Relaxed structures: CuAlTe2

In CuAlTe2, one Al atom in 10 was replaced by Mn, Pt or Au. All runs used one cell of 40 atoms, in which the atoms and the lattice relaxed.

CuAlTe2 (I-42d), relaxed in r2SCANh (our DFT code):
{"group": "I-42d", "cell": {"a": 6.041, "c": 11.991}, "sites": [["Al", "4b", 0, 0, 0.5], ["Cu", "4a", 0, 0, 0], ["Te", "8d", 0.2437, 0.75, 0.125]]}

Mn substituting for Al in CuAlTe2 (I-42d), 1 in 10, spin-polarized, relaxed in r2SCAN (our DFT code):
{"group": "I-4", "cell": {"a": 13.523, "c": 12.004}, "sites": [["Al", "2c", 0, 0.5, 0.25], ["Al", "8g", 0.0975, 0.7991, 0.7497], ["Al", "8g", 0.1011, 0.2995, 0.4995], ["Cu", "2b", 0, 0, 0.5], ["Cu", "2d", 0, 0.5, 0.75], ["Cu", "8g", 0.0986, 0.3, 0.9989], ["Cu", "8g", 0.1019, 0.8001, 0.2522], ["Mn", "2a", 0, 0, 0], ["Te", "8g", 0.047, 0.1481, 0.3747], ["Te", "8g", 0.0488, 0.6542, 0.126], ["Te", "8g", 0.0508, 0.6457, 0.6234], ["Te", "8g", 0.0547, 0.1542, 0.8722], ["Te", "8g", 0.2463, 0.252, 0.124]]}

Mn substituting for Al in CuAlTe2 (I-42d), 1 in 10, spin-polarized, relaxed in PBEsol (our DFT code):
{"group": "I-4", "cell": {"a": 13.402, "c": 11.924}, "sites": [["Al", "2c", 0, 0.5, 0.25], ["Al", "8g", 0.0973, 0.7998, 0.7507], ["Al", "8g", 0.1004, 0.2994, 0.4996], ["Cu", "2b", 0, 0, 0.5], ["Cu", "2d", 0, 0.5, 0.75], ["Cu", "8g", 0.0992, 0.2997, 0.9989], ["Cu", "8g", 0.1019, 0.8004, 0.251], ["Mn", "2a", 0, 0, 0], ["Te", "8g", 0.0449, 0.1472, 0.3743], ["Te", "8g", 0.0478, 0.6557, 0.1254], ["Te", "8g", 0.0522, 0.6446, 0.6243], ["Te", "8g", 0.0555, 0.152, 0.8755], ["Te", "8g", 0.2462, 0.7463, 0.3756]]}

Mn substituting for Al in CuAlTe2 (I-42d), 1 in 10, spin-polarized, relaxed in r2SCAN+rVV10 (our DFT code):
{"group": "I-4", "cell": {"a": 13.457, "c": 11.955}, "sites": [["Al", "2c", 0, 0.5, 0.25], ["Al", "8g", 0.0975, 0.7991, 0.7499], ["Al", "8g", 0.101, 0.2994, 0.4996], ["Cu", "2b", 0, 0, 0.5], ["Cu", "2d", 0, 0.5, 0.75], ["Cu", "8g", 0.0986, 0.3001, 0.999], ["Cu", "8g", 0.1019, 0.8, 0.2521], ["Mn", "2a", 0, 0, 0], ["Te", "8g", 0.0465, 0.1479, 0.3746], ["Te", "8g", 0.0487, 0.6545, 0.1259], ["Te", "8g", 0.051, 0.6454, 0.6235], ["Te", "8g", 0.055, 0.1541, 0.8725], ["Te", "8g", 0.2461, 0.2524, 0.124]]}

Mn substituting for Al in CuAlTe2 (I-42d), 1 in 10, spin-polarized, relaxed in r2SCANh (our DFT code):
{"group": "I-4", "cell": {"a": 13.526, "c": 11.991}, "sites": [["Al", "2c", 0, 0.5, 0.25], ["Al", "8g", 0.0976, 0.7988, 0.7494], ["Al", "8g", 0.1012, 0.2995, 0.4995], ["Cu", "2b", 0, 0, 0.5], ["Cu", "2d", 0, 0.5, 0.75], ["Cu", "8g", 0.0984, 0.3002, 0.9991], ["Cu", "8g", 0.1018, 0.7999, 0.2527], ["Mn", "2a", 0, 0, 0], ["Te", "8g", 0.0478, 0.1484, 0.3748], ["Te", "8g", 0.0492, 0.6535, 0.1262], ["Te", "8g", 0.0503, 0.6462, 0.6231], ["Te", "8g", 0.0544, 0.155, 0.8711], ["Te", "8g", 0.2465, 0.2512, 0.1239]]}

Mn substituting for Al in CuAlTe2 (I-42d), 1 in 10, spin-polarized, relaxed in HSE06 (VASP):
{"group": "I-4", "cell": {"a": 13.577, "c": 11.999}, "sites": [["Al", "2c", 0, 0.5, 0.25], ["Al", "8g", 0.0976, 0.7985, 0.7492], ["Al", "8g", 0.1013, 0.2995, 0.4995], ["Cu", "2b", 0, 0, 0.5], ["Cu", "2d", 0, 0.5, 0.75], ["Cu", "8g", 0.0983, 0.3003, 0.9993], ["Cu", "8g", 0.1017, 0.7998, 0.253], ["Mn", "2a", 0, 0, 0], ["Te", "8g", 0.0489, 0.1488, 0.3749], ["Te", "8g", 0.0497, 0.6527, 0.1263], ["Te", "8g", 0.0499, 0.647, 0.6228], ["Te", "8g", 0.0538, 0.1551, 0.8706], ["Te", "8g", 0.2469, 0.2502, 0.1239]]}

Pt substituting for Al in CuAlTe2 (I-42d), 1 in 10, spin-polarized, relaxed in r2SCAN (our DFT code):
{"group": "I-4", "cell": {"a": 13.546, "c": 11.869}, "sites": [["Al", "2c", 0, 0.5, 0.25], ["Al", "8g", 0.0955, 0.8002, 0.7552], ["Al", "8g", 0.1002, 0.2975, 0.4982], ["Cu", "2b", 0, 0, 0.5], ["Cu", "2d", 0, 0.5, 0.75], ["Cu", "8g", 0.1012, 0.3035, 0.9999], ["Cu", "8g", 0.1021, 0.803, 0.2469], ["Pt", "2a", 0, 0, 0], ["Te", "8g", 0.0466, 0.1464, 0.3714], ["Te", "8g", 0.0489, 0.6534, 0.1248], ["Te", "8g", 0.0497, 0.6479, 0.6258], ["Te", "8g", 0.0559, 0.1534, 0.8834], ["Te", "8g", 0.2461, 0.7486, 0.3743]]}

Pt substituting for Al in CuAlTe2 (I-42d), 1 in 10, spin-polarized, relaxed in PBEsol (our DFT code):
{"group": "I-4", "cell": {"a": 13.421, "c": 11.84}, "sites": [["Al", "2c", 0, 0.5, 0.25], ["Al", "8g", 0.095, 0.8006, 0.7546], ["Al", "8g", 0.0999, 0.2979, 0.4985], ["Cu", "2b", 0, 0, 0.5], ["Cu", "2d", 0, 0.5, 0.75], ["Cu", "8g", 0.1007, 0.3021, 0.9995], ["Cu", "8g", 0.1022, 0.8016, 0.2485], ["Pt", "2a", 0, 0, 0], ["Te", "8g", 0.0447, 0.146, 0.372], ["Te", "8g", 0.0479, 0.6553, 0.1247], ["Te", "8g", 0.0513, 0.646, 0.6257], ["Te", "8g", 0.0577, 0.1519, 0.8821], ["Te", "8g", 0.2455, 0.7472, 0.3748]]}

Pt substituting for Al in CuAlTe2 (I-42d), 1 in 10, spin-polarized, relaxed in r2SCAN+rVV10 (our DFT code):
{"group": "I-4", "cell": {"a": 13.485, "c": 11.813}, "sites": [["Al", "2c", 0, 0.5, 0.25], ["Al", "8g", 0.0953, 0.8002, 0.7557], ["Al", "8g", 0.1003, 0.2972, 0.498], ["Cu", "2b", 0, 0, 0.5], ["Cu", "2d", 0, 0.5, 0.75], ["Cu", "8g", 0.1014, 0.3042, 0.0003], ["Cu", "8g", 0.102, 0.8031, 0.2466], ["Pt", "2a", 0, 0, 0], ["Te", "8g", 0.0463, 0.1461, 0.3711], ["Te", "8g", 0.0488, 0.6537, 0.1248], ["Te", "8g", 0.0495, 0.6478, 0.6259], ["Te", "8g", 0.0564, 0.1538, 0.884], ["Te", "8g", 0.2456, 0.7485, 0.3741]]}

Au substituting for Al in CuAlTe2 (I-42d), 1 in 10, relaxed in r2SCAN (our DFT code):
{"group": "I-4", "cell": {"a": 13.513, "c": 12.0}, "sites": [["Al", "2c", 0, 0.5, 0.25], ["Al", "8g", 0.0962, 0.7996, 0.7506], ["Al", "8g", 0.101, 0.2991, 0.4991], ["Au", "2a", 0, 0, 0], ["Cu", "2b", 0, 0, 0.5], ["Cu", "2d", 0, 0.5, 0.75], ["Cu", "8g", 0.0981, 0.3, 0.998], ["Cu", "8g", 0.1033, 0.8002, 0.2526], ["Te", "8g", 0.0465, 0.1479, 0.3742], ["Te", "8g", 0.0489, 0.6545, 0.1261], ["Te", "8g", 0.0507, 0.6458, 0.6237], ["Te", "8g", 0.0564, 0.1547, 0.8723], ["Te", "8g", 0.2456, 0.2513, 0.1233]]}

Au substituting for Al in CuAlTe2 (I-42d), 1 in 10, relaxed in PBEsol (our DFT code):
{"group": "I-4", "cell": {"a": 13.407, "c": 11.925}, "sites": [["Al", "2c", 0, 0.5, 0.25], ["Al", "8g", 0.0959, 0.8, 0.751], ["Al", "8g", 0.1009, 0.2989, 0.4993], ["Au", "2a", 0, 0, 0], ["Cu", "2b", 0, 0, 0.5], ["Cu", "2d", 0, 0.5, 0.75], ["Cu", "8g", 0.0982, 0.3004, 0.9983], ["Cu", "8g", 0.1032, 0.7999, 0.2525], ["Te", "8g", 0.0446, 0.147, 0.3739], ["Te", "8g", 0.0482, 0.6561, 0.1259], ["Te", "8g", 0.0515, 0.6444, 0.624], ["Te", "8g", 0.058, 0.1545, 0.8735], ["Te", "8g", 0.2446, 0.2529, 0.1234]]}

Au substituting for Al in CuAlTe2 (I-42d), 1 in 10, relaxed in r2SCAN+rVV10 (our DFT code):
{"group": "I-4", "cell": {"a": 13.448, "c": 11.948}, "sites": [["Al", "2c", 0, 0.5, 0.25], ["Al", "8g", 0.0962, 0.7998, 0.7507], ["Al", "8g", 0.101, 0.2991, 0.4992], ["Au", "2a", 0, 0, 0], ["Cu", "2b", 0, 0, 0.5], ["Cu", "2d", 0, 0.5, 0.75], ["Cu", "8g", 0.0981, 0.3001, 0.998], ["Cu", "8g", 0.1032, 0.8, 0.2527], ["Te", "8g", 0.046, 0.1477, 0.3741], ["Te", "8g", 0.0488, 0.6548, 0.126], ["Te", "8g", 0.0508, 0.6455, 0.6238], ["Te", "8g", 0.0569, 0.1546, 0.8725], ["Te", "8g", 0.2453, 0.2517, 0.1232]]}

Au substituting for Al in CuAlTe2 (I-42d), 1 in 10, relaxed in HSE06 (VASP):
{"group": "I-4", "cell": {"a": 13.58, "c": 11.931}, "sites": [["Al", "2c", 0, 0.5, 0.25], ["Al", "8g", 0.0964, 0.7995, 0.7523], ["Al", "8g", 0.1009, 0.2981, 0.4987], ["Au", "2a", 0, 0, 0], ["Cu", "2b", 0, 0, 0.5], ["Cu", "2d", 0, 0.5, 0.75], ["Cu", "8g", 0.0989, 0.302, 0.9986], ["Cu", "8g", 0.1025, 0.8006, 0.2511], ["Te", "8g", 0.0484, 0.148, 0.3731], ["Te", "8g", 0.0491, 0.6482, 0.6243], ["Te", "8g", 0.05, 0.6524, 0.1257], ["Te", "8g", 0.0556, 0.1554, 0.8748], ["Te", "8g", 0.2471, 0.2509, 0.1237]]}
